Relaxed structures: HfZr2

In HfZr2, every Zr atom was replaced by Ti, Nb or Ta. Each began in the structure of HfZr2, and the atoms and the lattice relaxed within its symmetry.

HfZr2 (P-6m2), relaxed in r2SCAN (our DFT code):
{"group": "P-6m2", "cell": {"a": 5.023, "c": 3.138}, "sites": [["Hf", "1a", 0, 0, 0], ["Zr", "1c", "1/3", "2/3", 0], ["Zr", "1f", "2/3", "1/3", 0.5]]}

HfZr2 (P-6m2), relaxed in PBEsol (our DFT code):
{"group": "P-6m2", "cell": {"a": 4.958, "c": 3.098}, "sites": [["Hf", "1a", 0, 0, 0], ["Zr", "1c", "1/3", "2/3", 0], ["Zr", "1f", "2/3", "1/3", 0.5]]}

HfZr2 (P-6m2), relaxed in AM05 (VASP):
{"group": "P-6m2", "cell": {"a": 4.959, "c": 3.099}, "sites": [["Hf", "1a", 0, 0, 0], ["Zr", "1c", "1/3", "2/3", 0], ["Zr", "1f", "2/3", "1/3", 0.5]]}

HfZr2 (P-6m2), relaxed in vdW-DF3-opt1 (Quantum ESPRESSO):
{"group": "P-6m2", "cell": {"a": 4.96, "c": 3.099}, "sites": [["Hf", "1a", 0, 0, 0], ["Zr", "1c", "1/3", "2/3", 0], ["Zr", "1f", "2/3", "1/3", 0.5]]}

HfZr2 (P-6m2), relaxed in SCAN (GPAW):
{"group": "P-6m2", "cell": {"a": 4.985, "c": 3.13}, "sites": [["Hf", "1a", 0, 0, 0], ["Zr", "1c", "1/3", "2/3", 0], ["Zr", "1f", "2/3", "1/3", 0.5]]}

HfZr2 (P-6m2), relaxed in HSE06 (our DFT code):
{"group": "P-6m2", "cell": {"a": 5.026, "c": 3.143}, "sites": [["Hf", "1a", 0, 0, 0], ["Zr", "1c", "1/3", "2/3", 0], ["Zr", "1f", "2/3", "1/3", 0.5]]}

HfZr2 (P-6m2), relaxed in rev-vdW-DF2 (CP2K):
{"group": "P-6m2", "cell": {"a": 5.011, "c": 3.122}, "sites": [["Hf", "1a", 0, 0, 0], ["Zr", "1c", "1/3", "2/3", 0], ["Zr", "1f", "2/3", "1/3", 0.5]]}

HfTi2 (P-6m2), relaxed in r2SCAN (our DFT code):
{"group": "P-6m2", "cell": {"a": 4.711, "c": 2.913}, "sites": [["Hf", "1a", 0, 0, 0], ["Ti", "1c", "1/3", "2/3", 0], ["Ti", "1f", "2/3", "1/3", 0.5]]}

HfTi2 (P-6m2), relaxed in AM05 (VASP):
{"group": "P-6m2", "cell": {"a": 4.659, "c": 2.885}, "sites": [["Hf", "1a", 0, 0, 0], ["Ti", "1c", "1/3", "2/3", 0], ["Ti", "1f", "2/3", "1/3", 0.5]]}

HfTi2 (P-6m2), relaxed in vdW-DF3-opt1 (Quantum ESPRESSO):
{"group": "P-6m2", "cell": {"a": 4.655, "c": 2.887}, "sites": [["Hf", "1a", 0, 0, 0], ["Ti", "1c", "1/3", "2/3", 0], ["Ti", "1f", "2/3", "1/3", 0.5]]}

HfTi2 (P-6m2), relaxed in SCAN (GPAW):
{"group": "P-6m2", "cell": {"a": 4.681, "c": 2.903}, "sites": [["Hf", "1a", 0, 0, 0], ["Ti", "1c", "1/3", "2/3", 0], ["Ti", "1f", "2/3", "1/3", 0.5]]}

HfTi2 (P-6m2), relaxed in HSE06 (our DFT code):
{"group": "P-6m2", "cell": {"a": 4.722, "c": 2.911}, "sites": [["Hf", "1a", 0, 0, 0], ["Ti", "1c", "1/3", "2/3", 0], ["Ti", "1f", "2/3", "1/3", 0.5]]}

HfTi2 (P-6m2), relaxed in rev-vdW-DF2 (CP2K):
{"group": "P-6m2", "cell": {"a": 4.698, "c": 2.906}, "sites": [["Hf", "1a", 0, 0, 0], ["Ti", "1c", "1/3", "2/3", 0], ["Ti", "1f", "2/3", "1/3", 0.5]]}

HfNb2 (P-6m2), unstable to distortion according to a learned potential, relaxed in PBEsol (our DFT code):
{"group": "P-6m2", "cell": {"a": 4.838, "c": 2.789}, "sites": [["Hf", "1a", 0, 0, 0], ["Nb", "1c", "1/3", "2/3", 0], ["Nb", "1f", "2/3", "1/3", 0.5]]}

HfNb2 (P-6m2), unstable to distortion according to a learned potential, relaxed in vdW-DF3-opt1 (Quantum ESPRESSO):
{"group": "P-6m2", "cell": {"a": 4.843, "c": 2.791}, "sites": [["Hf", "1a", 0, 0, 0], ["Nb", "1c", "1/3", "2/3", 0], ["Nb", "1f", "2/3", "1/3", 0.5]]}

HfNb2 (P-6m2), unstable to distortion according to a learned potential, relaxed in SCAN (GPAW):
{"group": "P-6m2", "cell": {"a": 4.875, "c": 2.786}, "sites": [["Hf", "1a", 0, 0, 0], ["Nb", "1c", "1/3", "2/3", 0], ["Nb", "1f", "2/3", "1/3", 0.5]]}

HfNb2 (P-6m2), unstable to distortion according to a learned potential, relaxed in HSE06 (our DFT code):
{"group": "P-6m2", "cell": {"a": 4.874, "c": 2.823}, "sites": [["Hf", "1a", 0, 0, 0], ["Nb", "1c", "1/3", "2/3", 0], ["Nb", "1f", "2/3", "1/3", 0.5]]}

HfNb2 (P-6m2), unstable to distortion according to a learned potential, relaxed in rev-vdW-DF2 (CP2K):
{"group": "P-6m2", "cell": {"a": 4.877, "c": 2.818}, "sites": [["Hf", "1a", 0, 0, 0], ["Nb", "1c", "1/3", "2/3", 0], ["Nb", "1f", "2/3", "1/3", 0.5]]}

HfTa2 (P-6m2), unstable to distortion according to a learned potential, relaxed in r2SCAN (our DFT code):
{"group": "P-6m2", "cell": {"a": 4.87, "c": 2.815}, "sites": [["Hf", "1a", 0, 0, 0], ["Ta", "1c", "1/3", "2/3", 0], ["Ta", "1f", "2/3", "1/3", 0.5]]}

HfTa2 (P-6m2), unstable to distortion according to a learned potential, relaxed in PBEsol (our DFT code):
{"group": "P-6m2", "cell": {"a": 4.829, "c": 2.798}, "sites": [["Hf", "1a", 0, 0, 0], ["Ta", "1c", "1/3", "2/3", 0], ["Ta", "1f", "2/3", "1/3", 0.5]]}

HfTa2 (P-6m2), unstable to distortion according to a learned potential, relaxed in vdW-DF3-opt1 (Quantum ESPRESSO):
{"group": "P-6m2", "cell": {"a": 4.831, "c": 2.797}, "sites": [["Hf", "1a", 0, 0, 0], ["Ta", "1c", "1/3", "2/3", 0], ["Ta", "1f", "2/3", "1/3", 0.5]]}

HfTa2 (P-6m2), unstable to distortion according to a learned potential, relaxed in SCAN (GPAW):
{"group": "P-6m2", "cell": {"a": 4.847, "c": 2.776}, "sites": [["Hf", "1a", 0, 0, 0], ["Ta", "1c", "1/3", "2/3", 0], ["Ta", "1f", "2/3", "1/3", 0.5]]}

HfTa2 (P-6m2), unstable to distortion according to a learned potential, relaxed in HSE06 (our DFT code):
{"group": "P-6m2", "cell": {"a": 4.876, "c": 2.829}, "sites": [["Hf", "1a", 0, 0, 0], ["Ta", "1c", "1/3", "2/3", 0], ["Ta", "1f", "2/3", "1/3", 0.5]]}

HfTa2 (P-6m2), unstable to distortion according to a learned potential, relaxed in rev-vdW-DF2 (CP2K):
{"group": "P-6m2", "cell": {"a": 4.858, "c": 2.82}, "sites": [["Hf", "1a", 0, 0, 0], ["Ta", "1c", "1/3", "2/3", 0], ["Ta", "1f", "2/3", "1/3", 0.5]]}

HfTa2 (P-6m2), held on the lattice of HfZr2, relaxed in r2SCAN (our DFT code):
{"group": "P-6m2", "cell": {"a": 5.023, "c": 3.138}, "sites": [["Hf", "1a", 0, 0, 0], ["Ta", "1c", "1/3", "2/3", 0], ["Ta", "1f", "2/3", "1/3", 0.5]]}

HfTa2 (P-6m2), held on the lattice of HfZr2, relaxed in PBEsol (our DFT code):
{"group": "P-6m2", "cell": {"a": 4.958, "c": 3.098}, "sites": [["Hf", "1a", 0, 0, 0], ["Ta", "1c", "1/3", "2/3", 0], ["Ta", "1f", "2/3", "1/3", 0.5]]}

HfTa2 (P-6m2), held on the lattice of HfZr2, relaxed in vdW-DF3-opt1 (Quantum ESPRESSO):
{"group": "P-6m2", "cell": {"a": 4.96, "c": 3.099}, "sites": [["Hf", "1a", 0, 0, 0], ["Ta", "1c", "1/3", "2/3", 0], ["Ta", "1f", "2/3", "1/3", 0.5]]}

HfTa2 (P-6m2), held on the lattice of HfZr2, relaxed in SCAN (GPAW):
{"group": "P-6m2", "cell": {"a": 4.985, "c": 3.13}, "sites": [["Hf", "1a", 0, 0, 0], ["Ta", "1c", "1/3", "2/3", 0], ["Ta", "1f", "2/3", "1/3", 0.5]]}

HfTa2 (P-6m2), held on the lattice of HfZr2, relaxed in HSE06 (our DFT code):
{"group": "P-6m2", "cell": {"a": 5.026, "c": 3.143}, "sites": [["Hf", "1a", 0, 0, 0], ["Ta", "1c", "1/3", "2/3", 0], ["Ta", "1f", "2/3", "1/3", 0.5]]}

HfTa2 (P-6m2), held on the lattice of HfZr2, relaxed in rev-vdW-DF2 (CP2K):
{"group": "P-6m2", "cell": {"a": 5.011, "c": 3.122}, "sites": [["Hf", "1a", 0, 0, 0], ["Ta", "1c", "1/3", "2/3", 0], ["Ta", "1f", "2/3", "1/3", 0.5]]}
